Relaxed structures: NaRuO2

A uniaxial stress strained NaRuO2 along [0001]. Positive strain is tensile. The atoms and the rest of the lattice relaxed, so that the only stress is the imposed one.

NaRuO2 (R-3m), spin-polarized, relaxed in PBE (VASP):
{"group": "R-3m", "cell": {"a": 3.103, "c": 15.982}, "sites": [["Na", "3a", 0, 0, 0], ["O", "6c", 0, 0, 0.2351], ["Ru", "3b", 0, 0, 0.5]]}

NaRuO2 (R-3m), -1.5% uniaxial strain along [0001], spin-polarized, relaxed in PBE (VASP):
{"group": "R-3m", "cell": {"a": 3.118, "c": 15.742}, "sites": [["Na", "3a", 0, 0, 0], ["O", "6c", 0, 0, 0.2351], ["Ru", "3b", 0, 0, 0.5]]}

NaRuO2 (R-3m), -3% uniaxial strain along [0001], spin-polarized, relaxed in PBE (VASP):
{"group": "R-3m", "cell": {"a": 3.137, "c": 15.503}, "sites": [["Na", "3a", 0, 0, 0], ["O", "6c", 0, 0, 0.2347], ["Ru", "3b", 0, 0, 0.5]]}

NaRuO2 (R-3m), -4.5% uniaxial strain along [0001], spin-polarized, relaxed in PBE (VASP):
{"group": "R-3m", "cell": {"a": 3.159, "c": 15.263}, "sites": [["Na", "3a", 0, 0, 0], ["O", "6c", 0, 0, 0.234], ["Ru", "3b", 0, 0, 0.5]]}

NaRuO2 (R-3m), -4.5% uniaxial strain along [0001], other dimensions held, spin-polarized, relaxed in PBE (VASP):
{"group": "R-3m", "cell": {"a": 3.103, "c": 15.263}, "sites": [["Na", "3a", 0, 0, 0], ["O", "6c", 0, 0, 0.2364], ["Ru", "3b", 0, 0, 0.5]]}
